Relaxed structures: Ga3N2P

In Ga3N2P, every Ga atom was replaced by Al or In. Each began in the structure of Ga3N2P, and the atoms and the lattice relaxed within its symmetry.

Ga3N2P (P31m), relaxed in r2SCAN (our DFT code):
{"group": "P31m", "cell": {"a": 5.9, "c": 5.581}, "sites": [["Ga", "1a", 0, 0, 0.517], ["Ga", "2b", "1/3", "2/3", 0.4575], ["Ga", "3c", 0, 0.2947, 0.0238], ["N", "1a", 0, 0, 0.8775], ["N", "3c", 0, 0.3195, 0.3752], ["P", "2b", "1/3", "2/3", 0.8717]]}

Ga3N2P (P31m), relaxed in PBEsol (our DFT code):
{"group": "P31m", "cell": {"a": 5.892, "c": 5.576}, "sites": [["Ga", "1a", 0, 0, 0.5177], ["Ga", "2b", "1/3", "2/3", 0.4565], ["Ga", "3c", 0, 0.2944, 0.0242], ["N", "1a", 0, 0, 0.8768], ["N", "3c", 0, 0.3195, 0.3758], ["P", "2b", "1/3", "2/3", 0.8713]]}

Ga3N2P (P31m), relaxed in LAK (VASP):
{"group": "P31m", "cell": {"a": 5.972, "c": 5.649}, "sites": [["Ga", "1a", 0, 0, 0.5186], ["Ga", "2b", "1/3", "2/3", 0.4587], ["Ga", "3c", 0, 0.2961, 0.0229], ["N", "1a", 0, 0, 0.8794], ["N", "3c", 0, 0.3199, 0.3744], ["P", "2b", "1/3", "2/3", 0.8714]]}

Al3N2P (P31m), relaxed in PBEsol (our DFT code):
{"group": "P31m", "cell": {"a": 5.82, "c": 5.42}, "sites": [["Al", "1a", 0, 0, 0.5216], ["Al", "2b", "1/3", "2/3", 0.4388], ["Al", "3c", 0, 0.2885, 0.0297], ["N", "1a", 0, 0, 0.882], ["N", "3c", 0, 0.3167, 0.379], ["P", "2b", "1/3", "2/3", 0.8713]]}

Al3N2P (P31m), relaxed in LAK (VASP):
{"group": "P31m", "cell": {"a": 5.841, "c": 5.431}, "sites": [["Al", "1a", 0, 0, 0.5196], ["Al", "2b", "1/3", "2/3", 0.4424], ["Al", "3c", 0, 0.2893, 0.0284], ["N", "1a", 0, 0, 0.8834], ["N", "3c", 0, 0.3168, 0.377], ["P", "2b", "1/3", "2/3", 0.8729]]}

In3N2P (P31m), relaxed in r2SCAN (our DFT code):
{"group": "P31m", "cell": {"a": 6.489, "c": 6.116}, "sites": [["In", "1a", 0, 0, 0.517], ["In", "2b", "1/3", "2/3", 0.457], ["In", "3c", 0, 0.298, 0.0227], ["N", "1a", 0, 0, 0.8759], ["N", "3c", 0, 0.321, 0.3779], ["P", "2b", "1/3", "2/3", 0.8706]]}

In3N2P (P31m), relaxed in PBEsol (our DFT code):
{"group": "P31m", "cell": {"a": 6.465, "c": 6.098}, "sites": [["In", "1a", 0, 0, 0.5172], ["In", "2b", "1/3", "2/3", 0.4566], ["In", "3c", 0, 0.2981, 0.023], ["N", "1a", 0, 0, 0.8755], ["N", "3c", 0, 0.321, 0.3783], ["P", "2b", "1/3", "2/3", 0.8701]]}

Al3N2P (P31m), held on the lattice of Ga3N2P, relaxed in r2SCAN (our DFT code):
{"group": "P31m", "cell": {"a": 5.9, "c": 5.581}, "sites": [["Al", "1a", 0, 0, 0.5191], ["Al", "2b", "1/3", "2/3", 0.4455], ["Al", "3c", 0, 0.2892, 0.0292], ["N", "1a", 0, 0, 0.8852], ["N", "3c", 0, 0.3173, 0.3744], ["P", "2b", "1/3", "2/3", 0.8719]]}

Al3N2P (P31m), held on the lattice of Ga3N2P, relaxed in PBEsol (our DFT code):
{"group": "P31m", "cell": {"a": 5.892, "c": 5.576}, "sites": [["Al", "1a", 0, 0, 0.5208], ["Al", "2b", "1/3", "2/3", 0.4434], ["Al", "3c", 0, 0.2889, 0.0298], ["N", "1a", 0, 0, 0.8836], ["N", "3c", 0, 0.3172, 0.3757], ["P", "2b", "1/3", "2/3", 0.8711]]}
